Relaxed structures: MoReS2Te2

Films of MoReS2Te2 with (110) faces were cut to different thicknesses. Each has the bulk's composition, and bare surfaces. Indices refer to the conventional cell of the ordered crystal (Imm2). On the cubic axes of the simpler crystal in which Mo and Re aren't told apart, (110) is of the type {100}. The in-plane lattice was held at the bulk's, and all atoms relaxed.

MoReS2Te2 (Imm2), relaxed in PBE:
{"group": "Imm2", "cell": {"a": 7.068, "b": 7.369, "c": 10.326}, "sites": [["Mo", "4d", 0, 0.1905, 0.095], ["Re", "4c", 0.1954, 0, 0.9028], ["S", "4c", 0.2363, 0.5, 0.6262], ["S", "4d", 0, 0.254, 0.8714], ["Te", "4c", 0.2472, 0.5, 0.1335], ["Te", "4d", 0, 0.2589, 0.3711]]}

The (110) surface of MoReS2Te2 (Imm2), 5.1 Å film, relaxed in PBE:
12
Lattice="7.261 0.0006 0 -0.0826 7.2606 0 0 0 15.6899" pbc="T T F"
Te 0.055 5.169 5.877
Te 0.063 2.35 5.953
S 3.772 1.925 6.533
S 3.752 5.634 6.509
Mo 2.357 3.771 6.881
Re 5.115 3.784 6.882
Re 3.751 2.404 8.808
Mo 3.732 5.162 8.809
S 1.885 3.746 9.181
S 5.594 3.769 9.157
Te 5.209 0.211 9.737
Te 2.39 0.187 9.813

The (110) surface of MoReS2Te2 (Imm2), 10.2 Å film, relaxed in PBE:
24
Lattice="7.261 0.0006 0 -0.0826 7.2606 0 0 0 20.7905" pbc="T T F"
Te 0.034 4.916 5.701
S 3.733 5.624 6.458
S 3.758 1.973 6.599
Te 0.028 2.104 6.581
Mo 2.326 3.79 6.992
Re 5.129 3.81 6.976
Mo 3.743 5.246 8.843
Re 3.771 2.427 8.92
Te 2.057 0.232 9.115
Te 5.574 0.286 9.095
S 5.623 3.863 9.209
S 1.897 3.835 9.258
S 0.222 2.14 11.533
S 0.154 5.675 11.582
Te 3.827 2.023 11.675
Te 3.73 5.766 11.695
Re 1.651 0.283 11.871
Mo 6.093 0.28 11.947
Mo 0.272 1.712 13.798
Re 0.202 6.169 13.814
S 2.105 0.301 14.191
Te 1.932 4.029 14.21
S 5.715 0.285 14.332
Te 6.381 3.992 15.09

The (110) surface of MoReS2Te2 (Imm2), 15.3 Å film, relaxed in PBE:
36
Lattice="7.261 0.0006 0 -0.0826 7.2606 0 0 0 25.891" pbc="T T F"
Te 0.057 4.923 5.666
S 3.752 5.629 6.421
Te 0.047 2.103 6.542
S 3.777 1.977 6.586
Re 5.149 3.816 6.939
Mo 2.346 3.796 6.96
Mo 3.768 5.266 8.803
Re 3.796 2.449 8.902
Te 5.61 0.311 9.099
Te 2.081 0.258 9.174
S 1.92 3.857 9.226
S 5.648 3.887 9.172
S 0.282 2.157 11.615
S 0.214 5.684 11.642
Te 3.784 5.798 11.633
Te 3.868 2.056 11.661
Re 1.679 0.294 11.954
Mo 6.15 0.289 11.958
Mo 0.293 1.709 13.933
Re 0.237 6.179 13.937
S 2.174 0.323 14.249
Te 5.762 3.971 14.23
S 5.702 0.296 14.276
Te 2.019 4.012 14.258
S 3.951 2.17 16.719
Te 0.278 5.778 16.717
S 3.939 5.898 16.665
Te 0.266 2.249 16.792
Re 5.367 4.039 16.989
Mo 2.551 4.034 17.088
Mo 4.004 5.473 18.931
Re 4.016 2.671 18.952
Te 5.753 0.531 19.349
S 5.839 4.064 19.305
S 2.188 4.047 19.47
Te 2.933 0.489 20.225
